Relaxed structures: SnZn3O4

Hydrostatic pressure was applied to SnZn3O4. The atoms and the lattice relaxed at each pressure.

SnZn3O4 (P3m1), at 2 GPa, relaxed in PBEsol (VASP):
{"group": "P3m1", "cell": {"a": 3.257, "c": 11.318}, "sites": [["O", "1a", 0, 0, 0.4771], ["O", "1a", 0, 0, 0.9261], ["O", "1c", "2/3", "1/3", 0.1507], ["O", "1c", "2/3", "1/3", 0.7008], ["Sn", "1a", 0, 0, 0.2593], ["Zn", "1a", 0, 0, 0.7486], ["Zn", "1c", "2/3", "1/3", 0.5241], ["Zn", "1c", "2/3", "1/3", 0.974]]}

SnZn3O4 (P3m1), at 4 GPa, relaxed in PBEsol (VASP):
{"group": "P3m1", "cell": {"a": 3.232, "c": 11.286}, "sites": [["O", "1a", 0, 0, 0.4749], ["O", "1a", 0, 0, 0.9255], ["O", "1c", "2/3", "1/3", 0.151], ["O", "1c", "2/3", "1/3", 0.6993], ["Sn", "1a", 0, 0, 0.2614], ["Zn", "1a", 0, 0, 0.7493], ["Zn", "1c", "2/3", "1/3", 0.5236], ["Zn", "1c", "2/3", "1/3", 0.9757]]}

SnZn3O4 (P3m1), at 8 GPa, relaxed in PBEsol (VASP):
{"group": "P3m1", "cell": {"a": 3.189, "c": 11.239}, "sites": [["O", "1a", 0, 0, 0.4722], ["O", "1a", 0, 0, 0.9248], ["O", "1c", "2/3", "1/3", 0.1512], ["O", "1c", "2/3", "1/3", 0.6974], ["Sn", "1a", 0, 0, 0.2637], ["Zn", "1a", 0, 0, 0.7502], ["Zn", "1c", "2/3", "1/3", 0.5233], ["Zn", "1c", "2/3", "1/3", 0.9777]]}
